Computed properties of BaGeO3 (P63/mmc)

This crystal was modelled from BaMnO3 (P63/mmc) by replacing Mn by Ti, then replacing Ti by Re, then replacing Re by Ge.

Method
PBEsol: plane-wave DFT (GPAW), gave the structure
SevenNet-0: machine-learned potential, relaxed for itself
rSCAN: meta-GGA DFT (VASP), at the PBEsol geometry

Computing times, on virtual CPUs of a shared server
Method | k-points | One run
PBEsol (GPAW) | 7×7×6 | 2.9 min on 2 CPUs
rSCAN (VASP) | 7×7×6 | not given
SevenNet-0 | n/a | under 1 s on 1 CPU
One run is the wall time to compute the 10-atom cell from scratch, at fixed geometry with those k-points, plus any analysis of its bands, orbitals and charges, which differs between methods.

Structure
{"space_group": "P63/mmc (No. 194)", "abc_angstrom": [5.723, 5.723, 4.932], "angles": [90, 90, 120], "sites": [["O", "6h", 0.1491, 0.2982, 0.25], ["Ge", "2a", 0, 0, 0], ["Ba", "2d", 0.6667, 0.3333, 0.25]]}

Stability
At 0 K, SevenNet-0 finds it unstable, with imaginary vibration at the zone centre (down to 25i cm⁻¹).

Properties
Property | Method and value
Band gap (eV) | PBEsol gives 3.58, rSCAN gives 4.30
Formation energy (eV/atom) | PBEsol gives −2.270, SevenNet-0 gives −2.208
Volume per atom (Å³) | PBEsol gives 13.99, SevenNet-0 gives 14.84
Harmonic-mean electron mass (m_e) | PBEsol gives 0.352
Harmonic-mean hole mass (m_e) | PBEsol gives 2.32

In PBEsol the gap is direct; the valence edge is mainly O p; the conduction edge is mainly Ge s and O s.